Relaxed structures: ZrPtSi

Films of ZrPtSi with (110) faces were cut to different thicknesses. Each has the bulk's composition, and bare surfaces. Indices refer to the conventional cell of the ordered crystal (F-43m). The in-plane lattice was held at the bulk's, and all atoms relaxed.

The (110) surface of ZrPtSi (F-43m), 4.3 Å film, relaxed in PBEsol (VASP):
6
Lattice="6.0716 0 0 0 4.2933 0 0 0 15.1454" pbc="T T F"
Zr 2.969 2.147 6.379
Pt 1.442 0 6.705
Si 0.142 2.147 6.752
Si 3.178 0 8.393
Pt 4.478 2.147 8.44
Zr 6.005 0 8.766

The (110) surface of ZrPtSi (F-43m), 6.4 Å film, relaxed in PBEsol (VASP):
9
Lattice="6.0716 0 0 0 4.2933 0 0 0 17.2908" pbc="T T F"
Zr 3.073 2.147 6.43
Si 0.166 2.147 6.631
Pt 1.522 0 6.663
Si 2.957 0 8.645
Zr 5.903 0 8.645
Pt 4.388 2.147 8.645
Pt 1.522 0 10.628
Si 0.166 2.147 10.659
Zr 3.073 2.147 10.861

The (110) surface of ZrPtSi (F-43m), 8.6 Å film, relaxed in PBEsol (VASP):
12
Lattice="6.0716 0 0 0 4.2933 0 0 0 19.4362" pbc="T T F"
Zr 3.091 2.147 6.427
Pt 1.535 0 6.654
Si 0.187 2.147 6.66
Si 2.986 0 8.608
Pt 4.448 2.147 8.627
Zr 5.967 0 8.674
Pt 1.412 0 10.809
Zr 2.931 2.147 10.762
Si 6.022 2.147 10.828
Si 3.223 0 12.777
Pt 4.571 2.147 12.782
Zr 0.056 0 13.009

The (110) surface of ZrPtSi (F-43m), 10.7 Å film, relaxed in PBEsol (VASP):
15
Lattice="6.0716 0 0 0 4.2933 0 0 0 21.5816" pbc="T T F"
Zr 3.116 2.147 6.429
Si 0.199 2.147 6.649
Pt 1.556 0 6.652
Si 2.996 0 8.622
Pt 4.455 2.147 8.636
Zr 5.984 0 8.663
Pt 1.469 0 10.791
Zr 2.963 2.147 10.791
Si 6.01 2.147 10.791
Zr 5.984 0 12.918
Pt 4.455 2.147 12.945
Si 2.996 0 12.96
Pt 1.556 0 14.929
Si 0.199 2.147 14.933
Zr 3.116 2.147 15.152
